Relaxed structures: CoNiCu

Films of CoNiCu with (110) faces were cut to different thicknesses. Each has the bulk's composition, and bare surfaces. The in-plane lattice was held at the bulk's, and all atoms relaxed.

The (110) surface of CoNiCu (I4mm), 3.5 Å film, spin-polarized, relaxed in PBEsol:
6
Lattice="5.5674 0 0 -1.0913 3.3107 0 0 0 14.743" pbc="T T F"
Ni 1.686 0.556 6.548
Cu -0.523 1.663 6.494
Co 2.767 2.747 6.634
Co 3.313 1.092 8.109
Cu 0.023 0.008 8.249
Ni 1.14 2.211 8.195

The (110) surface of CoNiCu (I4mm), 5.2 Å film, spin-polarized, relaxed in PBEsol:
9
Lattice="5.5674 0 0 -1.0913 3.3107 0 0 0 16.4859" pbc="T T F"
Ni 1.725 0.569 6.54
Cu -0.536 1.659 6.489
Co 2.741 2.739 6.581
Cu 0.014 0.005 8.243
Co 3.314 1.093 8.243
Ni 1.15 2.214 8.243
Ni 1.725 0.569 9.946
Co 2.741 2.739 9.905
Cu -0.536 1.659 9.997

The (110) surface of CoNiCu (I4mm), 7.0 Å film, spin-polarized, relaxed in PBEsol:
12
Lattice="5.5674 0 0 -1.0913 3.3107 0 0 0 18.2289" pbc="T T F"
Ni 1.704 0.562 6.549
Cu -0.53 1.66 6.493
Co 2.753 2.743 6.594
Cu 0.004 0.001 8.241
Co 3.308 1.09 8.186
Ni 1.169 2.22 8.244
Ni 1.714 0.565 9.985
Cu -0.541 1.657 9.988
Co 2.762 2.746 10.043
Co 3.298 1.087 11.635
Cu 0.015 0.005 11.736
Ni 1.158 2.217 11.68

The (110) surface of CoNiCu (I4mm), 8.7 Å film, spin-polarized, relaxed in PBEsol:
15
Lattice="5.5674 0 0 -1.0913 3.3107 0 0 0 19.9718" pbc="T T F"
Ni 1.708 0.563 6.55
Cu -0.533 1.66 6.489
Co 2.749 2.741 6.592
Cu 0.01 0.003 8.237
Co 3.308 1.091 8.201
Ni 1.16 2.218 8.249
Ni 1.727 0.569 9.986
Cu 5.019 1.655 9.986
Co 2.76 2.745 9.986
Cu 0.01 0.003 11.735
Ni 1.16 2.218 11.723
Co 3.308 1.091 11.77
Ni 1.708 0.563 13.422
Co 2.749 2.741 13.38
Cu -0.533 1.66 13.483
